Relaxed structures: SnSi2Ge3

One point defect at a time was put into SnSi2Ge3: Sn-on-Ge antisite (next to 2 Si and 2 Sn); Sn vacancy. The perfect cell has 30 atoms. Its lattice was held, and the atoms relaxed.

A neutral Sn-on-Ge antisite (next to 2 Si and 2 Sn) in SnSi2Ge3 (Cm), 30-atom cell, relaxed in PBEsol (GPAW):
30
Lattice="6.0723 -6.0703 2.8695 -6.0723 -6.0703 -2.8695 8.0964 0 -5.7389" pbc="T T T"
Ge 0.023 -6.07 -6.97
Ge 4.025 -6.07 -7
Si 4.028 -8.102 -5.729
Si 4.028 -4.039 -5.729
Ge 2.001 -8.24 -4.403
Ge 6.078 -8.238 -4.429
Ge 10.115 -8.241 -4.355
Ge 2.001 -3.9 -4.403
Ge 6.078 -3.902 -4.429
Ge 10.115 -3.9 -4.355
Sn 6.171 -6.07 -2.959
Si 2.026 -10.096 -2.877
Si 6.065 -10.075 -2.88
Sn -2.042 -6.07 -2.867
Sn 1.915 -6.07 -2.941
Sn 10.164 -6.07 -2.86
Si 6.065 -2.066 -2.88
Si 2.026 -2.045 -2.877
Ge 0.023 -9.969 -1.513
Ge 4.046 -10.013 -1.526
Ge 0.023 -2.172 -1.513
Ge 4.046 -2.128 -1.526
Sn 4.05 -6.07 -1.253
Ge 8.129 -6.07 -1.263
Ge -0.028 -6.07 -1.237
Si 0.023 -8.123 0.005
Si 0.023 -4.018 0.005
Si 4.048 -8.231 0.067
Si 4.048 -3.91 0.067
Sn 6.061 -6.07 2.852

A neutral Sn vacancy in SnSi2Ge3 (Cm), 30-atom cell, relaxed in PBEsol (GPAW):
29
Lattice="6.0723 -6.0703 2.8695 -6.0723 -6.0703 -2.8695 8.0964 0 -5.7389" pbc="T T T"
Ge 0.612 -6.07 -7.102
Ge 3.441 -6.07 -7.052
Si 3.976 -8.103 -5.756
Si 3.976 -4.038 -5.756
Ge 1.985 -8.285 -4.364
Ge 6.054 -8.208 -4.412
Ge 10.142 -8.231 -4.416
Ge 1.985 -3.856 -4.364
Ge 6.054 -3.933 -4.412
Ge 10.142 -3.91 -4.416
Si 6.102 -10.133 -2.917
Sn 1.928 -6.07 -2.898
Sn 6.16 -6.07 -2.855
Sn 10.458 -6.07 -2.885
Si 6.102 -2.008 -2.917
Si 2.006 -10.132 -2.807
Sn -2.346 -6.07 -2.819
Si 2.006 -2.009 -2.807
Ge 4.072 -10.029 -1.526
Ge 4.072 -2.112 -1.526
Ge 0.004 -10.211 -1.4
Ge 0.004 -1.93 -1.4
Ge -0.162 -6.07 -1.266
Ge 4.031 -6.07 -1.272
Ge 8.309 -6.07 -1.264
Si -0.011 -8.183 -0.025
Si 4.106 -8.123 0.007
Si -0.011 -3.957 -0.025
Si 4.106 -4.018 0.007
